Relaxed structures: Ni3Au3Sn2

The amount of Zn in Ni3Au3Sn2 was varied, by putting it in place of one Au atom (8-fold site) in cells of 32 and 16 atoms. In each cell the atoms and the lattice relaxed.

Zn substituting for Au (8-fold site) in Ni3Au3Sn2 (R-3m), 8.33% Zn, relaxed in r2SCAN:
{"group": "R-3m", "cell": {"a": 8.634, "c": 23.889}, "sites": [["Au", "6c", 0, 0, 0.3874], ["Au", "9e", 0, 0.5, 0], ["Au", "18h", 0.0102, 0.5051, 0.6153], ["Ni", "3b", 0, 0, 0.5], ["Ni", "6c", 0, 0, 0.1055], ["Ni", "9d", 0, 0.5, 0.5], ["Ni", "18h", 0.0011, 0.5005, 0.8902], ["Sn", "6c", 0, 0, 0.2171], ["Sn", "18h", 0.0005, 0.5003, 0.7819], ["Zn", "3a", 0, 0, 0]]}

Zn substituting for Au (8-fold site) in Ni3Au3Sn2 (R-3m), 8.33% Zn, relaxed in PBEsol:
{"group": "R-3m", "cell": {"a": 8.618, "c": 23.43}, "sites": [["Au", "6c", 0, 0, 0.3859], ["Au", "9e", 0, 0.5, 0], ["Au", "18h", 0.0105, 0.5052, 0.6166], ["Ni", "3b", 0, 0, 0.5], ["Ni", "6c", 0, 0, 0.1074], ["Ni", "9d", 0, 0.5, 0.5], ["Ni", "18h", 0.0011, 0.5005, 0.889], ["Sn", "6c", 0, 0, 0.22], ["Sn", "18h", 0.0001, 0.5001, 0.7796], ["Zn", "3a", 0, 0, 0]]}

Zn substituting for Au (8-fold site) in Ni3Au3Sn2 (R-3m), 16.7% Zn, relaxed in r2SCAN:
16
Lattice="-4.2983 0 0 2.1491 -3.7224 0 -2.1491 -1.2408 15.8763" pbc="T T T"
Zn 0 0 0
Au -2.149 -1.241 1.013
Ni -2.149 -3.722 2.472
Sn 0 -2.482 2.701
Ni -2.149 -1.241 3.807
Sn -2.149 -3.722 5.111
Ni 0 -2.482 5.298
Au -2.149 -1.241 6.593
Au 0 -2.482 7.938
Au -2.149 -3.722 9.283
Ni -4.298 -2.482 10.578
Sn -2.149 -1.241 10.765
Ni -2.149 -3.722 12.069
Sn -4.298 -2.482 13.175
Ni -2.149 -1.241 13.404
Au -2.149 -3.722 14.863

Zn substituting for Au (8-fold site) in Ni3Au3Sn2 (R-3m), 16.7% Zn, relaxed in PBEsol:
16
Lattice="-4.293 0 0 2.1465 -3.7178 0 -2.1465 -1.2393 15.5617" pbc="T T T"
Zn 0 0 0
Au -2.146 -1.239 0.967
Ni -2.146 -3.718 2.455
Sn 0 -2.479 2.593
Ni -2.146 -1.239 3.735
Sn -2.146 -3.718 5.072
Ni 0 -2.479 5.162
Au -2.146 -1.239 6.492
Au 0 -2.479 7.781
Au -2.146 -3.718 9.069
Ni -4.293 -2.479 10.4
Sn -2.146 -1.239 10.489
Ni -2.146 -3.718 11.826
Sn -4.293 -2.479 12.968
Ni -2.146 -1.239 13.107
Au -2.146 -3.718 14.594
